Crystal record: Fe4ZnGaN2 (P-6m2)

This crystal was built from Mn4ZnGaN2 (P-6m2) by replacing Mn by Fe.

Method
The geometry is from r2SCAN (our DFT code, 500 eV cutoff) under symmetry constraints. Values from PBEsol (VASP) and the machine-learned potential PET-OMat-S follow a separate relaxation.

Computing times, on virtual CPUs of a shared AMD EPYC server
Method | k-points | One run
r2SCAN (our DFT code) | 16×16×3 | 3 min on 1 CPU
PBEsol (VASP) | 16×16×3 | not given
r2SCAN+rVV10 (our DFT code) | 16×16×3 | 1.7 min on 1 CPU
HSE06 (our DFT code) | 13×13×3 | 3 min on 12 CPUs
PET-OMat-S | n/a | under 1 s on 1 CPU
PBEsol+DMFT (w2dynamics) | 24×24×4 | not given
One run is the wall time to compute the 8-atom cell from scratch, at fixed geometry with those k-points, plus any analysis of its bands, orbitals and charges, which differs between methods. DMFT's k-points and times are for primitive cells, which can have fewer atoms, and one run covers its bands and all the iterations of its loop.

r2SCAN tends to overstate a metal's moments. Bulk Fe4ZnGaN2 was computed with parallel spins. At its relaxed geometry under PBEsol, one antiparallel start ends within 15 meV per magnetic atom, so the true order is left open. That test may not hold for r2SCAN, which finds much larger moments.

Properties
Property | Method and value
Formation energy (eV/atom) | r2SCAN gives 0.068, PBEsol gives −0.171, PET-OMat-S gives −0.061
Spin moment per atom (μB) | r2SCAN gives 0.94, PBEsol gives 0.32
Volume per atom (Å³) | r2SCAN gives 10.73, PBEsol gives 10.32, PET-OMat-S gives 10.76
Bulk modulus (GPa) | PET-OMat-S gives 124

It has no band gap in r2SCAN, and the states at the Fermi level are mainly Fe d. Dynamical mean-field theory (PBEsol+DMFT in w2dynamics; U = 7.2 eV and J = 0.82 eV on Fe d; a static U of 6 eV on N p) describes the paramagnet at 600 K. Such results depend on U and J, and some true Mott insulators stay metals. The paramagnet is a metal whose quasiparticles are damped, so its mass enhancement is rough. It has a mass enhancement of 2.5 and unscreened d moments of up to 1.3 μB.

Stability
At 0 K, PET-OMat-S finds no imaginary vibration in a supercell of 32 atoms. In r2SCAN it is unstable against its elements.

Structure
data_Fe4ZnGaN2
_symmetry_space_group_name_H-M 'P-6m2'
_symmetry_Int_Tables_number 187
_cell_length_a 2.797
_cell_length_b 2.797
_cell_length_c 12.668
_cell_angle_alpha 90
_cell_angle_beta 90
_cell_angle_gamma 120
loop_
_atom_site_label
_atom_site_fract_x
_atom_site_fract_y
_atom_site_fract_z
N1 0.3333 0.6667 0.2425
Fe1 0.6667 0.3333 0.3385
Fe2 0 0 0.1659
Zn1 0.6667 0.3333 0
Ga1 0 0 0.5